Relaxed structures: LiZnPO4

A uniaxial stress strained LiZnPO4 along [001]. Positive strain is tensile. The atoms and the rest of the lattice relaxed, so that the only stress is the imposed one.

LiZnPO4 (I-4), -2% uniaxial strain along [001], relaxed in PBEsol (Quantum ESPRESSO):
{"group": "I-4", "cell": {"a": 4.767, "c": 7.272}, "sites": [["Li", "2b", 0, 0, 0.5], ["O", "8g", 0.1882, 0.6926, 0.1301], ["P", "2c", 0, 0.5, 0.25], ["Zn", "2a", 0, 0, 0]]}

LiZnPO4 (I-4), -1% uniaxial strain along [001], relaxed in PBEsol (Quantum ESPRESSO):
{"group": "I-4", "cell": {"a": 4.746, "c": 7.346}, "sites": [["Li", "2b", 0, 0, 0.5], ["O", "8g", 0.1887, 0.6931, 0.1309], ["P", "2c", 0, 0.5, 0.25], ["Zn", "2a", 0, 0, 0]]}

LiZnPO4 (I-4), +1% uniaxial strain along [001], relaxed in PBEsol (Quantum ESPRESSO):
{"group": "I-4", "cell": {"a": 4.705, "c": 7.494}, "sites": [["Li", "2b", 0, 0, 0.5], ["O", "8g", 0.1897, 0.6942, 0.1323], ["P", "2c", 0, 0.5, 0.25], ["Zn", "2a", 0, 0, 0]]}

LiZnPO4 (I-4), +2% uniaxial strain along [001], relaxed in PBEsol (Quantum ESPRESSO):
{"group": "I-4", "cell": {"a": 4.684, "c": 7.569}, "sites": [["Li", "2b", 0, 0, 0.5], ["O", "8g", 0.1902, 0.6947, 0.133], ["P", "2c", 0, 0.5, 0.25], ["Zn", "2a", 0, 0, 0]]}

LiZnPO4 (I-4), +2% uniaxial strain along [001], other dimensions held, relaxed in PBEsol (Quantum ESPRESSO):
{"group": "I-4", "cell": {"a": 4.726, "c": 7.569}, "sites": [["Li", "2b", 0, 0, 0.5], ["O", "8g", 0.187, 0.6945, 0.1327], ["P", "2c", 0, 0.5, 0.25], ["Zn", "2a", 0, 0, 0]]}
